Relaxed structures: TiGeN2O

In TiGeN2O, every N atom was replaced by P or As. Each began in the structure of TiGeN2O, and the atoms and the lattice relaxed within its symmetry.

TiGeN2O (Cc), relaxed in vdW-DF3-opt2 (Quantum ESPRESSO):
{"group": "Cc", "cell": {"a": 9.818, "b": 5.991, "c": 5.248, "beta": 90.04}, "sites": [["Ge", "4a", 0.3231, 0.3524, 0.5092], ["N", "4a", 0.2196, 0.1278, 0.6532], ["N", "4a", 0.2853, 0.3791, 0.1677], ["O", "4a", 0.4971, 0.2884, 0.5664], ["Ti", "4a", 0.1749, 0.1547, 0.0046]]}

TiGeN2O (Cc), relaxed in WC (Quantum ESPRESSO):
{"group": "Cc", "cell": {"a": 9.808, "b": 6.011, "c": 5.247, "beta": 90.05}, "sites": [["Ge", "4a", 0.322, 0.3545, 0.9903], ["N", "4a", 0.2231, 0.1266, 0.8444], ["N", "4a", 0.2817, 0.38, 0.3302], ["O", "4a", 0.4973, 0.2981, 0.9393], ["Ti", "4a", 0.176, 0.1523, 0.4948]]}

TiGeN2O (Cc), relaxed in LAK (VASP):
{"group": "Cc", "cell": {"a": 9.885, "b": 6.054, "c": 5.318, "beta": 90.16}, "sites": [["Ge", "4a", 0.3218, 0.3538, 0.5096], ["N", "4a", 0.2229, 0.1265, 0.6559], ["N", "4a", 0.2819, 0.3813, 0.1708], ["O", "4a", 0.4971, 0.2964, 0.5601], ["Ti", "4a", 0.1763, 0.1535, 0.0045]]}

TiGeN2O (Cc), relaxed in CAM-B3LYP+SOC (our DFT code):
{"group": "Cc", "cell": {"a": 9.74, "b": 5.993, "c": 5.251, "beta": 90.1}, "sites": [["Ge", "4a", 0.3208, 0.3553, 0.5103], ["N", "4a", 0.2258, 0.1259, 0.6587], ["N", "4a", 0.279, 0.3827, 0.1733], ["O", "4a", 0.4973, 0.3055, 0.5525], ["Ti", "4a", 0.1772, 0.1517, 0.0061]]}

TiGeN2O (Cc), relaxed in LDA (CP2K):
{"group": "Cc", "cell": {"a": 9.711, "b": 5.924, "c": 5.176, "beta": 90.11}, "sites": [["Ge", "4a", 0.3226, 0.3539, 0.5095], ["N", "4a", 0.2231, 0.1273, 0.6536], ["N", "4a", 0.2826, 0.3818, 0.1708], ["O", "4a", 0.4964, 0.2968, 0.5624], ["Ti", "4a", 0.1754, 0.1539, 0.0046]]}

TiGeN2O (Cc), relaxed in PBEsol+U (SIESTA):
{"group": "Cc", "cell": {"a": 9.912, "b": 6.01, "c": 5.247, "beta": 90.38}, "sites": [["Ge", "4a", 0.3242, 0.3518, 0.5092], ["N", "4a", 0.2181, 0.1287, 0.6497], ["N", "4a", 0.2874, 0.3777, 0.1649], ["O", "4a", 0.4972, 0.2847, 0.5744], ["Ti", "4a", 0.1731, 0.1563, 0.0028]]}

TiGeP2O (Cc), relaxed in PBEsol (our DFT code) (doubtful: two programs disagree under PBEsol):
{"group": "Cc", "cell": {"a": 10.834, "b": 6.522, "c": 5.378, "beta": 90.14}, "sites": [["Ge", "4a", 0.3463, 0.3355, 0.4967], ["O", "4a", 0.496, 0.2302, 0.5939], ["P", "4a", 0.1576, 0.1972, 0.6075], ["P", "4a", 0.3533, 0.3163, 0.0725], ["Ti", "4a", 0.1468, 0.173, 0.1304]]}

TiGeP2O (Cc), relaxed in r2SCAN (our DFT code) (doubtful: two programs disagree under PBEsol):
{"group": "Cc", "cell": {"a": 10.811, "b": 6.615, "c": 5.741, "beta": 90.77}, "sites": [["Ge", "4a", 0.3469, 0.3422, 0.4865], ["O", "4a", 0.4956, 0.2457, 0.5876], ["P", "4a", 0.1626, 0.1912, 0.5846], ["P", "4a", 0.3482, 0.3201, 0.0869], ["Ti", "4a", 0.1468, 0.1687, 0.1554]]}

TiGeP2O (Cc), relaxed in WC (Quantum ESPRESSO) (doubtful: this method may have relaxed the cell to another structure than the given one):
{"group": "Cc", "cell": {"a": 10.83, "b": 6.457, "c": 5.393, "beta": 90.04}, "sites": [["Ge", "4a", 0.3468, 0.3346, 0.4956], ["O", "4a", 0.4957, 0.2243, 0.5942], ["P", "4a", 0.1563, 0.1992, 0.607], ["P", "4a", 0.3548, 0.3133, 0.0721], ["Ti", "4a", 0.1464, 0.175, 0.132]]}

TiGeP2O (Cc), relaxed in LAK (VASP):
{"group": "Cc", "cell": {"a": 10.862, "b": 6.792, "c": 6.043, "beta": 91.66}, "sites": [["Ge", "4a", 0.345, 0.3459, 0.4832], ["O", "4a", 0.4971, 0.2577, 0.5827], ["P", "4a", 0.1655, 0.1836, 0.5704], ["P", "4a", 0.3435, 0.3271, 0.0986], ["Ti", "4a", 0.1489, 0.1641, 0.1661]]}

TiGeP2O (Cc), relaxed in CAM-B3LYP+SOC (our DFT code):
{"group": "Cc", "cell": {"a": 10.749, "b": 6.892, "c": 6.101, "beta": 92.77}, "sites": [["Ge", "4a", 0.3434, 0.3507, 0.4842], ["O", "4a", 0.4986, 0.2742, 0.5814], ["P", "4a", 0.169, 0.1773, 0.5617], ["P", "4a", 0.3392, 0.3334, 0.1063], ["Ti", "4a", 0.1496, 0.1602, 0.1674]]}
